RuRh2In3 (I4/mmm)

This crystal was modelled from RuRh2Ga3 (P4/mmm) by replacing Ga by In, then rearranging the Ru and Rh atoms into a pattern of space group I4/mmm.

Method
We optimised the atoms and lattice with plane-wave r2SCAN in VASP, keeping the symmetry. For comparison we relaxed it with PBEsol (GPAW) and the machine-learned potential PET-MAD-S 1.6.

Computing times, on virtual CPUs of a shared Intel Xeon server
Method | k-points | One run
r2SCAN (VASP) | 7×7×7 | not given
r2SCAN (GPAW) | 7×7×7 | 28 min on 8 CPUs
PBEsol (GPAW) | 7×7×7 | 6.3 min on 8 CPUs
HLE17 (VASP) | 7×7×7 | not given
PET-MAD-S 1.6 | n/a | under 1 s on 1 CPU
One run is the wall time to compute the 12-atom cell from scratch, at fixed geometry with those k-points, plus any analysis of its bands, orbitals and charges, which differs between methods.

The density of states is a broadened average over interpolated bands, and can be 20% or more from the value at the Fermi level itself. A review of the runs doubts the density of states, as the average over energy may be far from the value at the Fermi level itself, and can even change the other way.

Properties
Formation energy (eV/atom): r2SCAN gives −0.365, PBEsol gives −0.306, PET-MAD-S 1.6 gives −0.367
Volume per atom (Å³): r2SCAN gives 16.47, PBEsol gives 16.18, PET-MAD-S 1.6 gives 16.46
Bulk modulus (GPa): PET-MAD-S 1.6 gives 148
Density of states within 0.4 eV of E_F (states/eV per atom): r2SCAN gives 0.30, PBEsol gives 0.34

It has no band gap in r2SCAN, and the states at the Fermi level are mainly Rh d and Ru d.

Stability
At 0 K, PET-MAD-S 1.6 finds no imaginary vibration in a supercell of 48 atoms. In r2SCAN another ordering, of space group I4/mmm, lies 3 meV/atom lower.

Structure
The crystal is tetragonal (I4/mmm). Its primitive cell in extended XYZ format, in Å:
12
Lattice="-3.2044 3.2044 0 -3.2044 -3.2044 0 3.2044 0 9.6251" pbc="T T T"
In -1.602 -1.602 4.8
In -1.602 1.602 4.8
In -1.602 -1.602 1.604
In -1.602 1.602 1.604
In -1.602 -1.602 8.034
In -1.602 1.602 8.034
Ru -3.204 0 9.611
Ru -3.204 0 3.223
Rh -3.204 0 0.003
Rh 0 0 3.206
Rh 0 0 6.417
Rh -3.204 0 6.417